Relaxed structures: BaAg2HfO4

Films of BaAg2HfO4 with (010) faces were cut to different thicknesses. Each has the bulk's composition, and bare surfaces. Indices refer to the conventional cell of the ordered crystal (C2/m). The in-plane lattice was held at the bulk's, and all atoms relaxed.

The (010) surface of BaAg2HfO4 (C2/m), 5.1 Å film, relaxed in PBEsol (Quantum ESPRESSO):
24
Lattice="6.6842 -0.0006 0 -1.8844 12.3415 0 0 0 16.3946" pbc="T T F"
O 3.971 5.199 6.159
O 0.829 7.142 6.159
Ba 0 0 6.369
Ag 4.116 3.146 6.541
Ag 0.684 9.194 6.541
O 4.319 1.163 6.744
Hf 2.4 6.17 6.705
O 0.481 11.178 6.744
Hf 3.342 0 8.197
O 1.432 1.026 8.197
Ag 1.745 3.022 8.197
O 1.544 5.152 8.197
Ba -0.942 6.171 8.197
O 3.256 7.189 8.197
Ag 3.055 9.319 8.197
O 3.368 11.314 8.197
O 4.319 1.163 9.651
Hf 2.4 6.17 9.689
O 0.481 11.178 9.651
Ag 4.116 3.146 9.854
Ag 0.684 9.194 9.854
Ba 0 0 10.026
O 3.971 5.199 10.235
O 0.829 7.142 10.235

The (010) surface of BaAg2HfO4 (C2/m), 6.8 Å film, relaxed in PBEsol (Quantum ESPRESSO):
32
Lattice="6.6842 -0.0006 0 -1.8844 12.3415 0 0 0 18.0919" pbc="T T F"
Ba 0 0 6.252
O 3.907 5.241 6.343
O 0.893 7.1 6.343
O 4.348 1.197 6.536
O 0.452 11.144 6.536
Ag 4.056 3.208 6.552
Ag 0.744 9.133 6.552
Hf 2.4 6.17 7.139
Hf 3.342 0 7.725
O 1.523 1.026 7.985
Ba -0.942 6.171 8.049
O 3.277 11.315 7.985
Ag 1.616 3.029 8.323
Ag 3.183 9.312 8.323
O 1.512 5.09 8.498
O 3.288 7.25 8.498
O 4.23 1.08 9.594
O 0.57 11.261 9.594
Ag 4.126 3.141 9.768
Ag 0.674 9.199 9.768
Ba 0 0 10.043
O 4.22 5.144 10.107
O 0.58 7.196 10.107
Hf 2.4 6.17 10.366
Hf 3.342 0 10.953
Ag 1.686 2.962 11.539
Ag 3.114 9.379 11.539
O 1.394 4.973 11.556
O 3.406 7.368 11.556
O 1.835 0.929 11.748
O 2.965 11.411 11.748
Ba -0.942 6.171 11.84

The (010) surface of BaAg2HfO4 (C2/m), 8.5 Å film, relaxed in PBEsol (Quantum ESPRESSO):
40
Lattice="6.6842 -0.0006 0 -1.8844 12.3415 0 0 0 19.7892" pbc="T T F"
O 3.917 5.22 6.109
O 0.883 7.121 6.109
Ba 0 0 6.307
Ag 4.107 3.209 6.598
Ag 0.693 9.132 6.598
Hf 2.4 6.17 6.825
O 4.42 1.243 6.909
O 0.38 11.098 6.909
Ba -0.942 6.171 7.905
O 1.515 1.059 8.009
O 3.285 11.282 8.009
Hf 3.342 0 8.12
Ag 1.677 3.046 8.258
O 1.537 5.129 8.265
O 3.262 7.212 8.265
Ag 3.123 9.295 8.258
Ba 0 0 9.895
O 4.096 1.014 9.895
Ag 4.125 3.071 9.895
O 4.171 5.148 9.895
Hf 2.4 6.17 9.895
O 0.629 7.193 9.895
Ag 0.675 9.27 9.895
O 0.704 11.327 9.895
Ag 1.677 3.046 11.531
O 1.537 5.129 11.524
O 3.262 7.212 11.524
Ag 3.123 9.295 11.531
Hf 3.342 0 11.669
O 1.515 1.059 11.78
O 3.285 11.282 11.78
Ba -0.942 6.171 11.884
O 4.42 1.243 12.88
O 0.38 11.098 12.88
Hf 2.4 6.17 12.964
Ag 4.107 3.209 13.192
Ag 0.693 9.132 13.192
Ba 0 0 13.482
O 3.917 5.22 13.68
O 0.883 7.121 13.68
